Relaxed structures from a DFT study of Cu on C's site in SiC (F-43m)

They can include metastable forms and reference structures, such as a clean host or a free molecule. Learned potentials proposed many of the starting structures, and made any amorphous part.

A periodic cell (C35CuSi36, charge -3), relaxed in r2SCAN:
72
Lattice="0 -4.3567 8.7134 8.7134 0 4.3567 -4.3567 8.7134 0" pbc="T T T"
Cu 1.12 1.085 1.086
C -1.15 3.34 1.085
Si -0.072 2.299 2.244
Si -2.2 4.388 2.184
Si 0.02 6.496 2.179
Si 2.269 -0.121 2.28
C 1.09 -1.163 3.343
C -1.121 1.104 3.308
C 3.332 1.077 3.332
C 1.096 3.342 3.319
C -1.092 5.44 3.283
C 3.264 5.438 3.262
C 1.093 7.604 3.266
Si 0.006 0.008 4.338
Si 2.182 2.189 4.327
Si 4.259 8.623 4.285
Si 4.39 -0.002 4.381
Si -2.177 2.185 4.369
Si 6.553 2.184 4.355
Si -0.01 4.372 4.386
Si 4.355 4.364 4.353
Si -2.176 6.508 4.396
Si 2.167 6.505 4.357
C 3.282 -1.089 5.45
C 1.094 1.12 5.413
C 3.272 3.273 5.445
C 3.206 7.564 5.442
C 5.481 1.095 5.465
C -1.099 3.277 5.457
C -3.27 5.42 5.481
C 1.08 5.449 5.452
C 5.421 5.469 5.453
Si -0.004 -2.181 6.55
Si 2.183 0.032 6.499
Si 6.571 0.007 6.542
Si -0.01 2.185 6.528
Si 4.369 2.189 6.535
Si 2.174 4.362 6.539
Si 0.014 6.534 6.542
Si 4.341 6.556 6.543
Si -2.19 4.348 6.576
C 1.083 -1.011 7.545
C 5.457 -1.079 7.618
C -1.094 1.095 7.618
C 3.278 1.097 7.608
C -3.286 3.203 7.583
C 1.083 3.263 7.621
C 5.442 3.28 7.632
C 3.261 5.444 7.632
C -1.057 5.452 7.585
Si 2.259 -2.032 8.623
Si 6.528 -2.172 8.71
Si -0.005 -0.002 8.701
Si 4.388 0.024 8.7
Si -2.186 2.189 8.714
Si 2.177 2.167 8.7
Si -0.038 4.353 8.71
Si 4.349 4.357 8.724
C 5.413 -3.273 9.781
C 7.623 -1.089 9.8
C 3.34 -1.018 9.798
C 1.114 1.057 9.798
C 5.454 1.097 9.792
C -1.029 3.186 9.811
C 3.253 3.254 9.794
Si 4.337 -2.181 10.884
Si 2.196 -0.018 10.888
Si 6.534 0.005 10.888
Si 4.35 2.152 10.877
Si 2.148 4.351 10.863
C 7.558 -3.278 11.916
C 5.444 -1.09 11.98

A periodic cell (C35CuSi36, charge -3, atomic moments summing to 0.8 μB), relaxed in r2SCAN:
72
Lattice="0 -4.3567 8.7134 8.7134 0 4.3567 -4.3567 8.7134 0" pbc="T T T"
Cu 1.101 1.086 1.102
C -1.135 3.324 1.098
Si -2.2 4.383 2.184
Si 0.016 6.505 2.178
Si 2.304 -0.067 2.317
Si -0.113 2.254 2.299
C 1.095 -1.138 3.328
C 1.093 3.318 3.312
C -1.092 5.442 3.282
C 3.264 5.436 3.259
C 1.094 7.609 3.263
C -1.15 1.09 3.351
C 3.358 1.093 3.355
Si 2.189 2.19 4.345
Si 0 0.005 4.354
Si 4.406 -0.001 4.393
Si 6.548 2.188 4.357
Si -0.002 4.367 4.38
Si 4.355 4.362 4.356
Si -2.175 6.517 4.39
Si 2.18 6.516 4.35
C 3.285 -1.089 5.448
C 1.095 1.111 5.425
C 1.103 5.447 5.437
C 3.233 7.594 5.434
C 5.487 1.095 5.473
C -1.096 3.272 5.453
C 3.275 3.272 5.45
C -3.273 5.428 5.471
C 5.422 5.467 5.452
Si -0.011 -2.174 6.538
Si 2.186 0.022 6.506
Si 6.569 0.007 6.546
Si -0.006 2.184 6.53
Si 4.37 2.188 6.535
Si 2.182 4.36 6.534
Si 0.033 6.536 6.515
Si 4.349 6.563 6.537
Si -2.184 4.348 6.553
C -1.029 5.438 7.543
C 5.454 -1.083 7.615
C 1.089 -1.037 7.565
C -1.093 1.095 7.625
C 3.275 1.093 7.611
C -3.285 3.218 7.583
C 1.089 3.263 7.62
C 5.439 3.278 7.636
C 3.264 5.452 7.627
Si 2.282 -2.11 8.58
Si 6.526 -2.17 8.71
Si 0 -0.008 8.713
Si 4.373 0.009 8.703
Si -2.188 2.192 8.72
Si 2.176 2.17 8.704
Si 6.514 2.184 8.748
Si -0.03 4.35 8.702
Si 4.346 4.36 8.721
C 5.408 -3.27 9.772
C 3.311 -1.054 9.79
C 7.617 -1.087 9.8
C 1.11 1.063 9.8
C 5.431 1.092 9.806
C -1.048 3.211 9.813
C 3.253 3.258 9.791
Si 2.134 4.353 10.849
Si 4.346 -2.177 10.886
Si 2.188 -0.025 10.884
Si 6.53 0.005 10.891
Si 4.342 2.158 10.878
C 7.537 -3.262 11.892
C 5.444 -1.085 11.982
Si 4.242 4.315 12.942

A periodic cell (C35CuSi36, charge -1), relaxed in r2SCAN:
72
Lattice="0 -4.3567 8.7134 8.7134 0 4.3567 -4.3567 8.7134 0" pbc="T T T"
C -1.158 3.335 1.089
Cu 1.215 1.19 1.198
Si -2.207 4.397 2.191
Si 0.038 6.501 2.189
Si 2.334 -0.128 2.345
Si -0.212 2.238 2.287
C 1.094 3.27 3.265
C -1.079 5.438 3.285
C 3.267 5.442 3.265
C 1.115 7.617 3.275
C 1.099 -1.155 3.351
C -1.174 1.084 3.367
C 3.366 1.086 3.358
Si 2.194 2.176 4.34
Si 0.005 0.007 4.359
Si 4.413 -0.001 4.395
Si 6.524 2.202 4.358
Si 0.01 4.353 4.363
Si 4.356 4.368 4.36
Si -2.164 6.508 4.401
Si 2.208 6.537 4.357
C 1.099 1.117 5.421
C 3.277 3.272 5.447
C 1.135 5.451 5.423
C 3.297 -1.089 5.451
C 5.485 1.098 5.479
C -1.089 3.268 5.452
C -3.265 5.428 5.48
C 5.423 5.474 5.456
C 3.277 7.654 5.454
Si -0.006 -2.16 6.525
Si 2.194 0.036 6.495
Si 0.004 2.183 6.534
Si 4.37 2.19 6.539
Si -2.169 4.351 6.547
Si 2.193 4.361 6.537
Si 0.05 6.533 6.507
Si 6.55 0.013 6.563
Si 4.363 6.564 6.553
C 1.089 -1.022 7.54
C -0.998 5.427 7.528
C 5.451 -1.086 7.623
C -1.091 1.099 7.627
C 3.279 1.095 7.617
C -3.272 3.284 7.645
C 1.101 3.264 7.623
C 5.437 3.285 7.641
C 3.265 5.459 7.632
Si 2.29 -2.113 8.485
Si 6.53 -2.168 8.716
Si 0.004 0.001 8.712
Si 4.361 0.004 8.712
Si -2.175 2.193 8.736
Si 2.188 2.173 8.713
Si -0.008 4.348 8.71
Si 4.351 4.369 8.728
Si 6.501 2.189 8.759
C 5.428 -3.269 9.789
C 3.283 -1.094 9.79
C 7.614 -1.077 9.802
C 1.119 1.064 9.801
C 5.416 1.104 9.837
C -1.018 3.197 9.817
C 3.261 3.272 9.81
Si 4.349 -2.191 10.89
Si 2.186 -0.024 10.876
Si 6.527 0.011 10.899
Si 4.346 2.185 10.911
Si 2.158 4.367 10.875
C 7.573 -3.236 11.934
C 5.433 -1.079 11.978
Si 8.647 -4.296 13.014

A periodic cell (C35CuSi36, charge -1, atomic moments summing to 1.1 μB), relaxed in r2SCAN:
72
Lattice="0 -4.3567 8.7134 8.7134 0 4.3567 -4.3567 8.7134 0" pbc="T T T"
Cu 1.09 1.146 1.097
C -1.156 3.333 1.09
Si -2.211 4.391 2.185
Si 0.023 6.499 2.175
Si 2.305 -0.103 2.262
Si -0.166 2.283 2.303
C 1.093 -1.121 3.303
C -1.16 1.09 3.348
C 3.321 1.089 3.309
C 1.087 3.308 3.303
C -1.092 5.445 3.278
C 3.261 5.438 3.261
C 1.092 7.61 3.263
Si 2.179 2.185 4.341
Si 4.234 8.625 4.278
Si -0.002 0.008 4.356
Si 4.39 -0.001 4.376
Si 6.536 2.188 4.361
Si -0.006 4.367 4.379
Si 4.354 4.362 4.353
Si -2.176 6.521 4.382
Si 2.171 6.51 4.351
C 3.281 -1.087 5.443
C 1.093 1.106 5.427
C 3.273 3.268 5.441
C 1.102 5.446 5.438
C 5.42 5.469 5.448
C 3.215 7.584 5.449
C 5.468 1.094 5.464
C -1.095 3.273 5.455
C -3.27 5.433 5.466
Si -0.001 -2.18 6.543
Si 2.187 0.021 6.511
Si 6.549 0.006 6.549
Si -0.003 2.181 6.531
Si 4.363 2.189 6.535
Si 2.183 4.357 6.532
Si 0.035 6.537 6.513
Si 4.344 6.551 6.537
Si -2.182 4.353 6.552
C -1.019 5.436 7.548
C 1.096 -1.053 7.579
C 5.451 -1.084 7.621
C -1.088 1.088 7.621
C 3.278 1.092 7.614
C -3.283 3.232 7.601
C 1.096 3.259 7.617
C 5.436 3.279 7.635
C 3.264 5.448 7.628
Si 2.342 -2.082 8.587
Si 6.533 -2.172 8.71
Si 0.001 -0.009 8.712
Si 4.384 0.02 8.708
Si -2.184 2.178 8.712
Si 2.181 2.168 8.705
Si -0.006 4.348 8.697
Si 4.346 4.36 8.722
Si 6.51 2.191 8.751
C 5.426 -3.271 9.782
C 7.624 -1.091 9.804
C 3.334 -1.041 9.801
C 1.109 1.06 9.798
C 5.437 1.098 9.814
C -1.037 3.207 9.796
C 3.255 3.261 9.799
Si 4.359 -2.177 10.885
Si 2.187 -0.022 10.885
Si 6.534 0.004 10.891
Si 4.343 2.159 10.883
Si 2.15 4.353 10.866
C 7.57 -3.266 11.937
C 5.445 -1.087 11.981

A periodic cell (C35CuSi36, charge +1), relaxed in r2SCAN:
72
Lattice="0 -4.3567 8.7134 8.7134 0 4.3567 -4.3567 8.7134 0" pbc="T T T"
Cu 1.102 1.327 1.116
C -1.161 3.333 1.096
Si 2.34 -0.104 2.238
Si -2.224 4.402 2.193
Si 0.033 6.504 2.183
Si -0.286 2.286 2.368
C 1.094 -1.071 3.26
C 3.299 1.101 3.275
C 1.087 3.26 3.271
C 3.264 5.441 3.269
C -1.09 5.45 3.275
C 1.096 7.62 3.269
C -1.198 1.075 3.384
Si 2.178 6.516 4.345
Si 4.223 8.63 4.31
Si -0.005 0.013 4.375
Si 4.388 0.002 4.373
Si 2.183 2.176 4.36
Si 6.523 2.197 4.369
Si -0.005 4.361 4.371
Si 4.359 4.36 4.355
Si -2.165 6.538 4.372
C 3.288 -1.084 5.444
C 1.096 1.093 5.446
C 3.277 3.267 5.44
C 1.129 5.439 5.42
C 5.421 5.473 5.447
C 5.458 1.098 5.46
C -1.089 3.268 5.458
C -3.26 5.451 5.455
C 3.227 7.608 5.471
Si 0.013 -2.178 6.543
Si 2.203 0.016 6.528
Si 0.008 2.179 6.542
Si 4.361 2.19 6.539
Si -2.165 4.362 6.538
Si 2.199 4.355 6.532
Si 0.065 6.535 6.491
Si 4.349 6.546 6.54
Si 6.521 0.007 6.562
C -0.97 5.417 7.526
C 1.113 -1.098 7.632
C 5.451 -1.091 7.631
C -1.075 1.086 7.631
C 3.286 1.091 7.628
C -3.269 3.283 7.647
C 1.117 3.256 7.619
C 5.433 3.283 7.641
C 3.272 5.455 7.631
Si 2.467 -2.091 8.533
Si 6.546 -2.173 8.72
Si 0.01 -0.004 8.731
Si 4.396 0.033 8.717
Si -2.173 2.17 8.718
Si 2.194 2.172 8.714
Si 0.04 4.343 8.695
Si 4.35 4.367 8.726
Si 6.485 2.198 8.776
C 5.451 -3.268 9.798
C 3.341 -1.052 9.813
C 7.636 -1.092 9.816
C 1.112 1.069 9.806
C -1.034 3.227 9.785
C 3.266 3.27 9.814
C 5.431 1.107 9.853
Si 4.388 -2.17 10.892
Si 2.189 -0.015 10.886
Si 6.544 0.005 10.903
Si 4.341 2.176 10.905
Si 2.169 4.355 10.884
C 7.609 -3.248 11.98
C 5.454 -1.083 11.985

A periodic cell (C35CuSi36, charge +1, atomic moments summing to 1.1 μB), relaxed in r2SCAN:
72
Lattice="0 -4.3567 8.7134 8.7134 0 4.3567 -4.3567 8.7134 0" pbc="T T T"
Cu 1.147 1.11 1.14
C -1.136 3.309 1.085
Si -2.213 4.389 2.188
Si 0.031 6.499 2.181
Si -0.197 2.29 2.321
Si 2.359 -0.152 2.361
C 1.089 -1.127 3.319
C -1.15 1.083 3.334
C 3.332 1.094 3.326
C 1.092 3.274 3.272
C -1.087 5.441 3.275
C 3.261 5.436 3.26
C 1.097 7.616 3.266
Si 2.178 6.516 4.344
Si -0.003 0.006 4.37
Si 4.402 -0.003 4.389
Si 2.186 2.181 4.359
Si 6.516 2.191 4.356
Si -0.005 4.361 4.372
Si 4.352 4.359 4.355
Si -2.171 6.508 4.394
C 3.284 -1.09 5.446
C 1.09 1.106 5.429
C 3.27 3.269 5.444
C 1.116 5.442 5.428
C 5.426 5.463 5.446
C 5.466 1.097 5.466
C -1.095 3.267 5.45
C -3.274 5.433 5.463
C 3.256 7.628 5.45
Si -0.01 -2.17 6.517
Si 2.189 0.031 6.5
Si 6.533 0.011 6.548
Si -0.001 2.181 6.534
Si 4.361 2.189 6.537
Si -2.18 4.354 6.531
Si 2.188 4.355 6.535
Si 0.043 6.537 6.504
Si 4.357 6.543 6.541
C 1.082 -1.05 7.571
C 5.448 -1.087 7.619
C -1.093 1.094 7.624
C 3.272 1.091 7.615
C -3.272 3.264 7.62
C 1.093 3.263 7.618
C 5.437 3.278 7.634
C -1.031 5.43 7.556
C 3.264 5.454 7.624
Si 2.321 -2.067 8.509
Si 6.533 -2.172 8.71
Si -0.001 0.005 8.709
Si 4.368 0.013 8.702
Si -2.183 2.176 8.723
Si 2.18 2.174 8.705
Si 0.007 4.352 8.703
Si 4.345 4.363 8.718
Si 6.497 2.19 8.752
C 5.43 -3.266 9.784
C 3.282 -1.089 9.795
C 7.615 -1.082 9.8
C 1.103 1.068 9.794
C 5.425 1.091 9.825
C -1.045 3.224 9.8
C 3.257 3.265 9.8
Si 4.365 -2.184 10.887
Si 2.178 -0.012 10.877
Si 6.53 0.004 10.898
Si 4.336 2.164 10.883
Si 2.146 4.354 10.858
C 7.569 -3.246 11.932
C 5.436 -1.084 11.978
Si 4.209 4.29 12.929

A periodic cell (C35CuSi36, charge +3), relaxed in r2SCAN:
72
Lattice="0 -4.3567 8.7134 8.7134 0 4.3567 -4.3567 8.7134 0" pbc="T T T"
C -1.129 3.288 1.07
Cu 1.873 1.865 1.873
Si -2.218 4.379 2.186
Si 0.021 6.501 2.18
Si 2.301 -0.234 2.301
Si -0.232 2.303 2.3
C 1.067 -1.129 3.288
C -1.132 1.073 3.285
C 3.272 1.091 3.268
C 1.1 3.271 3.267
C -1.094 5.438 3.265
C 3.274 5.449 3.271
C 1.089 7.617 3.26
Si 2.17 6.521 4.344
Si -0.009 -0.002 4.363
Si 4.375 -0.025 4.367
Si 2.179 2.18 4.427
Si 6.513 2.177 4.355
Si -0.024 4.365 4.371
Si 4.354 4.35 4.355
Si -2.178 6.501 4.384
C 3.265 -1.094 5.438
C 1.071 1.091 5.44
C 5.436 1.088 5.439
C -1.098 3.258 5.444
C 3.272 3.269 5.45
C 1.107 5.438 5.431
C 5.431 5.448 5.437
C -3.277 5.431 5.45
C 3.272 7.632 5.459
Si -0.008 -2.178 6.506
Si 2.184 0.023 6.505
Si 6.51 -0.001 6.53
Si -0.011 2.179 6.543
Si 4.356 2.181 6.537
Si -2.182 4.35 6.518
Si 2.181 4.352 6.538
Si 0.029 6.539 6.502
Si 4.347 6.511 6.535
C 1.068 -1.072 7.584
C 5.441 -1.096 7.615
C -1.093 1.081 7.62
C 3.262 1.086 7.615
C -3.253 3.27 7.632
C 1.085 3.266 7.618
C 5.437 3.267 7.625
C -1.067 5.428 7.587
C 3.261 5.441 7.619
Si 2.299 -2.057 8.483
Si 6.542 -2.179 8.698
Si -0.005 0.006 8.706
Si 4.368 0.016 8.684
Si -2.18 2.15 8.709
Si 2.177 2.181 8.699
Si 6.496 2.188 8.739
Si 0.014 4.35 8.707
Si 4.345 4.354 8.709
C 5.456 -3.273 9.79
C 3.273 -1.09 9.807
C 7.616 -1.091 9.793
C 1.091 1.082 9.786
C 5.434 1.082 9.82
C -1.069 3.228 9.781
C 3.265 3.261 9.798
Si 4.432 -2.183 10.886
Si 6.539 -0.005 10.892
Si 2.181 0.066 10.885
Si 4.342 2.168 10.875
Si 2.172 4.337 10.872
C 7.626 -3.252 11.983
C 5.448 -1.089 11.981
Si 4.243 4.245 12.955

A periodic cell (C35CuSi36, charge -2, atomic moments summing to 0.6 μB), relaxed in r2SCAN:
72
Lattice="0 -4.3567 8.7134 8.7134 0 4.3567 -4.3567 8.7134 0" pbc="T T T"
Cu 1.111 1.074 1.083
C -1.138 3.316 1.089
Si -2.202 4.38 2.18
Si 0.013 6.5 2.175
Si 2.298 -0.075 2.317
Si -0.109 2.243 2.278
C 1.093 -1.144 3.329
C -1.149 1.089 3.335
C 1.09 3.311 3.3
C -1.094 5.436 3.277
C 3.257 5.435 3.255
C 1.091 7.606 3.259
C 3.353 1.089 3.35
Si -0.001 0.004 4.347
Si 2.185 2.186 4.337
Si 2.173 6.511 4.348
Si 4.4 -0.004 4.386
Si 6.54 2.184 4.353
Si -0.007 4.361 4.374
Si 4.35 4.363 4.351
Si -2.178 6.508 4.388
C 3.283 -1.093 5.443
C 1.092 1.112 5.417
C -1.1 3.268 5.45
C 3.27 3.272 5.446
C 1.095 5.443 5.433
C 5.421 5.465 5.449
C 3.22 7.588 5.434
C 5.481 1.091 5.469
C -3.276 5.423 5.472
Si -0.013 -2.18 6.537
Si 2.182 0.022 6.498
Si 6.56 0.003 6.545
Si -0.009 2.18 6.527
Si 4.366 2.185 6.532
Si 2.177 4.361 6.533
Si 0.026 6.529 6.517
Si 4.347 6.559 6.536
Si -2.19 4.345 6.556
C -1.033 5.434 7.546
C 5.449 -1.087 7.614
C 1.083 -1.033 7.554
C -1.096 1.094 7.621
C 3.274 1.089 7.605
C -3.292 3.219 7.586
C 1.085 3.261 7.617
C 5.437 3.277 7.631
C 3.26 5.451 7.626
Si 2.283 -2.093 8.573
Si 6.524 -2.171 8.708
Si -0.004 -0.007 8.705
Si 4.372 0.009 8.7
Si -2.193 2.191 8.717
Si 2.176 2.164 8.697
Si 6.515 2.181 8.737
Si -0.033 4.35 8.698
Si 4.344 4.359 8.718
C 5.406 -3.272 9.771
C 3.313 -1.053 9.788
C 7.617 -1.087 9.798
C 1.107 1.061 9.795
C 5.432 1.091 9.801
C -1.047 3.21 9.81
C 3.247 3.258 9.789
Si 2.133 4.354 10.85
Si 4.342 -2.181 10.884
Si 2.186 -0.026 10.879
Si 6.527 0.006 10.888
Si 4.34 2.156 10.876
C 7.534 -3.265 11.895
C 5.439 -1.085 11.979
Si 4.226 4.309 12.952

A periodic cell (C35CuSi36, atomic moments summing to 0.6 μB), relaxed in r2SCAN:
72
Lattice="0 -4.3567 8.7134 8.7134 0 4.3567 -4.3567 8.7134 0" pbc="T T T"
C -1.165 3.337 1.091
Cu 1.187 1.256 1.2
Si -2.216 4.401 2.192
Si 0.042 6.499 2.184
Si 2.341 -0.146 2.302
Si -0.254 2.268 2.323
C 1.097 -1.125 3.314
C 3.326 1.09 3.312
C 1.091 3.269 3.268
C -1.083 5.445 3.28
C 3.267 5.443 3.266
C 1.107 7.619 3.272
C -1.188 1.08 3.374
Si 8.634 0 4.317
Si 2.185 2.178 4.348
Si -0.003 0.008 4.367
Si 4.4 0 4.383
Si 6.523 2.2 4.362
Si 0.003 4.359 4.367
Si 4.356 4.364 4.358
Si -2.166 6.517 4.392
Si 2.197 6.53 4.352
C 3.291 -1.086 5.446
C 1.095 1.107 5.428
C 3.275 3.267 5.442
C 1.133 5.449 5.421
C 5.468 1.099 5.468
C -1.089 3.268 5.454
C -3.264 5.437 5.47
C 5.422 5.474 5.451
C 3.259 7.637 5.461
Si 0.003 -2.166 6.534
Si 2.195 0.03 6.507
Si 0.005 2.182 6.536
Si 4.365 2.191 6.541
Si -2.165 4.356 6.543
Si 2.195 4.358 6.533
Si 0.056 6.536 6.499
Si 4.354 6.553 6.546
Si 6.535 0.01 6.561
C -0.987 5.425 7.528
C 5.45 -1.087 7.626
C 1.1 -1.049 7.571
C -1.085 1.092 7.627
C 3.281 1.093 7.621
C -3.268 3.285 7.647
C 1.107 3.261 7.62
C 5.436 3.284 7.641
C 3.267 5.455 7.63
Si 2.361 -2.098 8.503
Si 6.537 -2.17 8.715
Si 0.006 -0.004 8.716
Si 4.375 0.017 8.714
Si -2.174 2.181 8.726
Si 2.191 2.174 8.712
Si 0.016 4.348 8.702
Si 4.35 4.367 8.726
Si 6.493 2.192 8.768
C 5.442 -3.268 9.795
C 3.308 -1.076 9.8
C 7.622 -1.086 9.807
C 1.116 1.064 9.799
C 5.421 1.105 9.846
C -1.021 3.207 9.802
C 3.264 3.272 9.811
Si 4.367 -2.181 10.888
Si 2.187 -0.019 10.88
Si 6.533 0.006 10.901
Si 4.345 2.183 10.909
Si 2.168 4.361 10.882
C 7.597 -3.242 11.963
C 5.44 -1.083 11.981

A periodic cell (C35CuSi36, atomic moments summing to 1.7 μB), relaxed in r2SCAN:
72
Lattice="0 -4.3567 8.7134 8.7134 0 4.3567 -4.3567 8.7134 0" pbc="T T T"
Cu 1.101 1.091 1.098
C -1.126 3.323 1.094
Si -2.2 4.393 2.191
Si 0.029 6.505 2.185
Si 2.316 -0.128 2.319
Si -0.115 2.318 2.309
C 1.093 -1.128 3.325
C -1.119 1.101 3.32
C 3.323 1.096 3.318
C 1.102 3.321 3.312
C -1.084 5.448 3.286
C 3.271 5.445 3.268
C 1.098 7.616 3.27
Si 0.008 0.013 4.368
Si 4.399 0.003 4.386
Si -2.191 2.196 4.391
Si 2.19 2.195 4.359
Si 6.541 2.189 4.364
Si 0.004 4.378 4.392
Si 4.362 4.366 4.361
Si -2.17 6.517 4.398
Si 2.172 6.512 4.358
C 1.098 1.115 5.434
C 3.285 -1.082 5.453
C 5.473 1.1 5.467
C -1.087 3.279 5.459
C 3.28 3.277 5.453
C -3.266 5.436 5.473
C 1.102 5.45 5.454
C 5.435 5.468 5.454
C 3.23 7.592 5.453
Si 0.003 -2.171 6.54
Si 2.192 0.036 6.51
Si 6.553 0.015 6.546
Si 0.003 2.188 6.539
Si 4.371 2.194 6.541
Si 2.188 4.362 6.544
Si 0.037 6.547 6.527
Si 4.356 6.546 6.544
Si -2.179 4.357 6.551
C 5.461 -1.077 7.627
C 1.095 -1.036 7.58
C -1.085 1.097 7.627
C 3.282 1.1 7.621
C -3.267 3.226 7.592
C 1.095 3.269 7.626
C 5.448 3.283 7.638
C -1.045 5.45 7.586
C 3.272 5.452 7.634
Si 2.308 -2.041 8.59
Si 6.54 -2.169 8.717
Si 0.006 0.011 8.714
Si 4.39 0.026 8.71
Si -2.178 2.18 8.72
Si 2.184 2.177 8.711
Si 0 4.359 8.712
Si 4.356 4.363 8.727
C 5.433 -3.263 9.79
C 7.628 -1.083 9.807
C 3.321 -1.044 9.807
C 1.112 1.072 9.803
C 5.451 1.096 9.81
C -1.04 3.222 9.807
C 3.263 3.265 9.803
Si 4.369 -2.173 10.893
Si 2.193 -0.002 10.893
Si 6.541 0.007 10.897
Si 4.353 2.158 10.877
Si 2.155 4.357 10.869
C 7.581 -3.26 11.94
C 5.452 -1.081 11.987
Si 4.233 4.237 12.948

A periodic cell (C35CuSi36, charge +2, atomic moments summing to 0.5 μB), relaxed in r2SCAN:
72
Lattice="0 -4.3567 8.7134 8.7134 0 4.3567 -4.3567 8.7134 0" pbc="T T T"
Cu 1.079 1.275 1.08
C -1.122 3.296 1.093
Si -2.214 4.389 2.196
Si 0.024 6.512 2.184
Si 2.314 -0.136 2.299
Si -0.24 2.33 2.41
C 1.078 -1.096 3.282
C 3.282 1.101 3.272
C 1.095 3.284 3.289
C -1.09 5.45 3.274
C 3.266 5.437 3.265
C 1.096 7.621 3.266
C -1.166 1.075 3.351
Si 2.172 6.509 4.341
Si -0.007 0.006 4.383
Si 4.384 -0.003 4.37
Si 2.18 2.182 4.369
Si 6.522 2.183 4.366
Si -0.008 4.376 4.385
Si 4.356 4.352 4.356
Si -2.169 6.524 4.382
C 3.282 -1.085 5.442
C 1.088 1.099 5.441
C 3.273 3.265 5.443
C 1.122 5.443 5.431
C 5.432 5.456 5.444
C 5.452 1.094 5.454
C -1.091 3.268 5.455
C -3.266 5.443 5.454
C 3.249 7.613 5.458
Si 0.009 -2.178 6.528
Si 2.199 0.032 6.509
Si 6.523 0.008 6.546
Si 0.002 2.18 6.543
Si 4.36 2.188 6.537
Si -2.171 4.36 6.528
Si 2.193 4.352 6.536
Si 0.059 6.544 6.495
Si 4.352 6.528 6.539
C -1.004 5.427 7.55
C 1.097 -1.073 7.604
C 5.454 -1.087 7.624
C -1.082 1.083 7.63
C 3.279 1.092 7.623
C -3.257 3.254 7.618
C 1.102 3.261 7.621
C 5.439 3.274 7.636
C 3.27 5.449 7.627
Si 2.426 -2.032 8.49
Si 6.545 -2.175 8.713
Si 0.01 0.007 8.722
Si 4.388 0.026 8.704
Si -2.175 2.16 8.716
Si 2.186 2.176 8.709
Si 0.031 4.352 8.702
Si 4.35 4.361 8.719
Si 6.49 2.194 8.768
C 5.45 -3.266 9.796
C 3.306 -1.069 9.809
C 7.627 -1.094 9.812
C 1.1 1.08 9.801
C 5.435 1.089 9.836
C -1.066 3.249 9.789
C 3.268 3.265 9.806
Si 4.381 -2.178 10.888
Si 2.179 -0.001 10.885
Si 6.54 -0.005 10.904
Si 4.34 2.156 10.881
Si 2.165 4.348 10.871
C 7.618 -3.255 11.978
C 5.449 -1.093 11.986
Si 4.222 4.211 12.945

A periodic cell (C35CuSi36, charge -1), relaxed in r2SCAN:
72
Lattice="0 -4.3567 8.7134 8.7134 0 4.3567 -4.3567 8.7134 0" pbc="T T T"
Cu 1.111 1.104 1.116
C -1.139 3.319 1.095
Si -2.206 4.396 2.185
Si 0.01 6.521 2.18
Si -0.176 2.23 2.321
Si 2.34 -0.031 2.351
C 1.096 -1.106 3.317
C 1.078 3.298 3.287
C 3.252 5.449 3.257
C -1.096 5.453 3.279
C 1.091 7.627 3.264
C -1.181 1.088 3.369
C 3.371 1.118 3.374
Si 2.183 6.537 4.345
Si -0.005 0.018 4.361
Si 4.409 0.013 4.4
Si 2.186 2.203 4.352
Si 6.525 2.205 4.353
Si -0.006 4.372 4.369
Si 4.346 4.38 4.355
Si -2.178 6.532 4.386
C 3.283 -1.075 5.447
C 1.09 1.123 5.426
C -1.103 3.278 5.447
C 1.112 5.463 5.422
C 5.421 5.48 5.449
C 3.248 7.64 5.434
C 5.481 1.111 5.478
C 3.271 3.288 5.453
C -3.278 5.445 5.466
Si -0.02 -2.156 6.524
Si 2.18 0.035 6.506
Si -0.008 2.196 6.531
Si 4.363 2.2 6.54
Si -2.186 4.362 6.539
Si 2.18 4.378 6.532
Si 0.037 6.546 6.503
Si 4.356 6.579 6.535
Si 6.547 0.02 6.552
C -1.011 5.435 7.521
C 5.442 -1.073 7.616
C 1.084 -1.041 7.571
C -1.098 1.112 7.628
C 3.267 1.103 7.614
C -3.294 3.269 7.605
C 1.089 3.276 7.618
C 5.431 3.293 7.638
C 3.259 5.477 7.622
Si 2.304 -2.134 8.529
Si 6.52 -2.155 8.709
Si -0.005 0.007 8.713
Si 4.354 0.015 8.705
Si -2.195 2.209 8.725
Si 2.172 2.181 8.704
Si -0.021 4.363 8.696
Si 4.34 4.383 8.717
Si 6.491 2.193 8.755
C 5.403 -3.253 9.77
C 3.278 -1.073 9.788
C 7.609 -1.066 9.8
C 1.097 1.081 9.799
C 5.407 1.105 9.824
C -1.056 3.243 9.813
C 3.245 3.28 9.791
Si 2.122 4.371 10.843
Si 4.346 -2.166 10.889
Si 2.17 -0.013 10.879
Si 6.521 0.024 10.896
Si 4.328 2.181 10.888
C 7.517 -3.231 11.88
C 5.432 -1.063 11.98
Si 4.206 4.383 12.92
